Computed properties of Zn2N (R-3m)

This crystal was built from Ca2N (R-3m) by replacing Ca by Zn.

How was it computed?
We optimised the atoms and lattice with plane-wave PBE+D3(BJ) in GPAW, keeping the symmetry. For comparison we relaxed it with optB88-vdW (VASP).

Computing times, on virtual CPUs of a shared server
Method | k-points | One run
PBE+D3(BJ) (GPAW) | 16×16×16 | 1.9 min on 8 CPUs
optB88-vdW (VASP) | 16×16×16 | not given
r2SCAN+D3(BJ) (VASP) | 16×16×16 | not given
One run is the wall time to compute the 3-atom cell from scratch, at fixed geometry with those k-points, plus any analysis of its bands, orbitals and charges, which differs between methods.

The cell's proportions changed by 35% as it relaxed. A machine-learned potential finds that this structure, once disturbed, distorts and gains at least 117 meV per atom. The density of states is a broadened average over interpolated bands, and can be 20% or more from the value at the Fermi level itself. The Fermi velocity is from interpolated bands, which at times puts it 10 to 20% too low.

Where are the atoms?
The crystal is trigonal (R-3m). Its primitive cell in extended XYZ format, in Å:
3
Lattice="1.5789 2.7348 0 -1.5789 2.7348 0 0 -1.8232 4.1743" pbc="T T T"
N 0 0 0
Zn 0 3.646 1.073
Zn 0 0 3.102

What does the calculation predict?
Method | Formation energy (eV/atom) | Volume per atom (Å³) | Density of states at E_F (states/eV per atom) | Mean Fermi velocity (10⁵ m/s)
PBE+D3(BJ) | 0.364 | 12.02 | 0.27 | 6.9
optB88-vdW | 0.279 | 12.58 | 0.29 | 6.6

It has no band gap in PBE+D3(BJ). Local-orbital LDA in the program SIESTA disagrees on the formation energy, giving 0.029 eV/atom.

What is known of its stability?
At 0 K, PBE+D3(BJ) in the program VASP finds no imaginary vibration at the zone centre, though local-orbital LDA in the program SIESTA finds almost no stiffness against one strain. In PBE+D3(BJ) it is unstable against its elements.